Relaxed structures: ScCo5

In ScCo5, every Co atom was replaced by Mn, Ni or Zn. Each began in the structure of ScCo5, and the atoms and the lattice relaxed within its symmetry.

ScZn5 (P6/mmm), relaxed in PBEsol (VASP):
{"group": "P6/mmm", "cell": {"a": 5.097, "c": 4.115}, "sites": [["Sc", "1a", 0, 0, 0], ["Zn", "2c", "1/3", "2/3", 0], ["Zn", "3g", 0, 0.5, 0.5]]}

ScMn5 (P6/mmm), held on the lattice of ScCo5, spin-polarized, relaxed in PBEsol (VASP):
{"group": "P6/mmm", "cell": {"a": 4.685, "c": 3.913}, "sites": [["Mn", "2c", "1/3", "2/3", 0], ["Mn", "3g", 0, 0.5, 0.5], ["Sc", "1a", 0, 0, 0]]}
